Relaxed structures: BaAuAl6

One point defect at a time was put into BaAuAl6: Ba-on-Al antisite (5-fold site); Au-on-Al antisite (5-fold site); Al vacancy (9-fold site). The perfect cell has 32 atoms. Its lattice was held, and the atoms relaxed.

BaAuAl6 (P4/mmm), relaxed in PBEsol:
{"group": "P4/mmm", "cell": {"a": 4.445, "c": 8.434}, "sites": [["Al", "2h", 0.5, 0.5, 0.1542], ["Al", "4i", 0, 0.5, 0.3313], ["Au", "1b", 0, 0, 0.5], ["Ba", "1a", 0, 0, 0]]}

BaAuAl6 (P4/mmm), relaxed in r2SCAN+SOC:
{"group": "P4/mmm", "cell": {"a": 4.459, "c": 8.509}, "sites": [["Al", "2h", 0.5, 0.5, 0.1558], ["Al", "4i", 0, 0.5, 0.3327], ["Au", "1b", 0, 0, 0.5], ["Ba", "1a", 0, 0, 0]]}

A neutral Ba-on-Al antisite (5-fold site) in BaAuAl6 (P4/mmm), 32-atom cell, relaxed in r2SCAN:
{"group": "I4mm", "cell": {"a": 8.942, "c": 16.99}, "sites": [["Al", "2a", 0, 0, 0.1746], ["Al", "2a", 0, 0, 0.6697], ["Al", "2a", 0, 0, 0.8214], ["Al", "4b", 0, 0.5, 0.1602], ["Al", "4b", 0, 0.5, 0.3122], ["Al", "8d", 0, 0.2399, 0.0795], ["Al", "8d", 0, 0.2406, 0.9105], ["Al", "8d", 0, 0.2422, 0.5822], ["Al", "8d", 0, 0.346, 0.4349], ["Au", "8c", 0.2485, 0.2485, 0.9965], ["Ba", "2a", 0, 0, 0.3959], ["Ba", "8c", 0.2495, 0.2495, 0.2447]]}

A neutral Ba-on-Al antisite (5-fold site) in BaAuAl6 (P4/mmm), 32-atom cell, relaxed in PBEsol:
{"group": "I4mm", "cell": {"a": 8.89, "c": 16.868}, "sites": [["Al", "2a", 0, 0, 0.1789], ["Al", "2a", 0, 0, 0.6703], ["Al", "2a", 0, 0, 0.8202], ["Al", "4b", 0, 0.5, 0.1599], ["Al", "4b", 0, 0.5, 0.311], ["Al", "8d", 0, 0.2385, 0.0804], ["Al", "8d", 0, 0.2392, 0.9099], ["Al", "8d", 0, 0.2415, 0.5826], ["Al", "8d", 0, 0.3446, 0.4344], ["Au", "8c", 0.2486, 0.2486, 0.9965], ["Ba", "2a", 0, 0, 0.3973], ["Ba", "8c", 0.2498, 0.2498, 0.7442]]}

A neutral Ba-on-Al antisite (5-fold site) in BaAuAl6 (P4/mmm), 32-atom cell, relaxed in r2SCAN+SOC:
{"group": "I4mm", "cell": {"a": 8.919, "c": 17.017}, "sites": [["Al", "2a", 0, 0, 0.1745], ["Al", "2a", 0, 0, 0.6697], ["Al", "2a", 0, 0, 0.8212], ["Al", "4b", 0, 0.5, 0.1607], ["Al", "4b", 0, 0.5, 0.3124], ["Al", "8d", 0, 0.2403, 0.0795], ["Al", "8d", 0, 0.2403, 0.9108], ["Al", "8d", 0, 0.2424, 0.5821], ["Al", "8d", 0, 0.3453, 0.4347], ["Au", "8c", 0.2484, 0.2484, 0.9966], ["Ba", "2a", 0, 0, 0.3953], ["Ba", "8c", 0.2495, 0.2495, 0.2447]]}

A neutral Au-on-Al antisite (5-fold site) in BaAuAl6 (P4/mmm), 32-atom cell, relaxed in r2SCAN:
{"group": "I4mm", "cell": {"a": 8.942, "c": 16.99}, "sites": [["Al", "2a", 0, 0, 0.1777], ["Al", "2a", 0, 0, 0.6716], ["Al", "2a", 0, 0, 0.8277], ["Al", "4b", 0, 0.5, 0.1717], ["Al", "4b", 0, 0.5, 0.3292], ["Al", "8d", 0, 0.2426, 0.4153], ["Al", "8d", 0, 0.2465, 0.0839], ["Al", "8d", 0, 0.2498, 0.9164], ["Al", "8d", 0, 0.2507, 0.5829], ["Au", "2a", 0, 0, 0.3305], ["Au", "8c", 0.25, 0.25, 0.9999], ["Ba", "8c", 0.2496, 0.2496, 0.7494]]}

A neutral Au-on-Al antisite (5-fold site) in BaAuAl6 (P4/mmm), 32-atom cell, relaxed in PBEsol:
{"group": "I4mm", "cell": {"a": 8.89, "c": 16.868}, "sites": [["Al", "2a", 0, 0, 0.1793], ["Al", "2a", 0, 0, 0.6723], ["Al", "2a", 0, 0, 0.8268], ["Al", "4b", 0, 0.5, 0.1726], ["Al", "4b", 0, 0.5, 0.3282], ["Al", "8d", 0, 0.2432, 0.4145], ["Al", "8d", 0, 0.246, 0.0846], ["Al", "8d", 0, 0.2499, 0.9159], ["Al", "8d", 0, 0.2507, 0.5833], ["Au", "2a", 0, 0, 0.3305], ["Au", "8c", 0.2499, 0.2499, 0.9999], ["Ba", "8c", 0.2492, 0.2492, 0.7492]]}

A neutral Au-on-Al antisite (5-fold site) in BaAuAl6 (P4/mmm), 32-atom cell, relaxed in r2SCAN+SOC:
{"group": "I4mm", "cell": {"a": 8.919, "c": 17.017}, "sites": [["Al", "2a", 0, 0, 0.1781], ["Al", "2a", 0, 0, 0.6716], ["Al", "2a", 0, 0, 0.8276], ["Al", "4b", 0, 0.5, 0.1718], ["Al", "4b", 0, 0.5, 0.3291], ["Al", "8d", 0, 0.2422, 0.4153], ["Al", "8d", 0, 0.2464, 0.0837], ["Al", "8d", 0, 0.2499, 0.9166], ["Al", "8d", 0, 0.2507, 0.5826], ["Au", "2a", 0, 0, 0.3307], ["Au", "8c", 0.25, 0.25, 0.9999], ["Ba", "8c", 0.2497, 0.2497, 0.7493]]}

A neutral Al vacancy (9-fold site) in BaAuAl6 (P4/mmm), 32-atom cell, relaxed in r2SCAN:
{"group": "Imm2", "cell": {"a": 8.942, "b": 8.942, "c": 16.99}, "sites": [["Al", "2a", 0, 0, 0.0844], ["Al", "2a", 0, 0, 0.4168], ["Al", "2a", 0, 0, 0.5833], ["Al", "2a", 0, 0, 0.9157], ["Al", "2b", 0, 0.5, 0.0836], ["Al", "2b", 0, 0.5, 0.5751], ["Al", "2b", 0, 0.5, 0.9165], ["Al", "4d", 0, 0.2501, 0.1732], ["Al", "4d", 0, 0.2513, 0.828], ["Al", "4d", 0, 0.2542, 0.6716], ["Al", "4d", 0, 0.2547, 0.3321], ["Al", "8e", 0.2484, 0.2512, 0.5827], ["Al", "8e", 0.2499, 0.2472, 0.9169], ["Au", "4c", 0.2453, 0, 0.0009], ["Au", "4c", 0.2493, 0.5, 0], ["Ba", "4c", 0.247, 0, 0.7484], ["Ba", "4c", 0.2485, 0, 0.2511]]}

A neutral Al vacancy (9-fold site) in BaAuAl6 (P4/mmm), 32-atom cell, relaxed in PBEsol:
{"group": "Imm2", "cell": {"a": 8.89, "b": 8.89, "c": 16.868}, "sites": [["Al", "2a", 0, 0, 0.0843], ["Al", "2a", 0, 0, 0.5743], ["Al", "2a", 0, 0, 0.9158], ["Al", "2b", 0, 0.5, 0.0854], ["Al", "2b", 0, 0.5, 0.4153], ["Al", "2b", 0, 0.5, 0.5836], ["Al", "2b", 0, 0.5, 0.9146], ["Al", "4d", 0, 0.2388, 0.3325], ["Al", "4d", 0, 0.2446, 0.6719], ["Al", "4d", 0, 0.2486, 0.8267], ["Al", "4d", 0, 0.2494, 0.1751], ["Al", "8e", 0.2488, 0.2528, 0.9165], ["Al", "8e", 0.2496, 0.2488, 0.5833], ["Au", "4c", 0.245, 0.5, 0.0005], ["Au", "4c", 0.2494, 0, 0.9998], ["Ba", "4c", 0.2456, 0.5, 0.7475], ["Ba", "4c", 0.2477, 0.5, 0.2517]]}

A neutral Al vacancy (9-fold site) in BaAuAl6 (P4/mmm), 32-atom cell, relaxed in r2SCAN+SOC:
{"group": "Imm2", "cell": {"a": 8.919, "b": 8.919, "c": 17.017}, "sites": [["Al", "2a", 0, 0, 0.0844], ["Al", "2a", 0, 0, 0.4171], ["Al", "2a", 0, 0, 0.5832], ["Al", "2a", 0, 0, 0.9158], ["Al", "2b", 0, 0.5, 0.0835], ["Al", "2b", 0, 0.5, 0.5745], ["Al", "2b", 0, 0.5, 0.9167], ["Al", "4d", 0, 0.2502, 0.1733], ["Al", "4d", 0, 0.2514, 0.8279], ["Al", "4d", 0, 0.2545, 0.6715], ["Al", "4d", 0, 0.2548, 0.3321], ["Al", "8e", 0.2485, 0.2513, 0.5825], ["Al", "8e", 0.2499, 0.247, 0.9171], ["Au", "4c", 0.2446, 0, 0.001], ["Au", "4c", 0.2493, 0.5, 0], ["Ba", "4c", 0.2469, 0, 0.7483], ["Ba", "4c", 0.2485, 0, 0.2511]]}
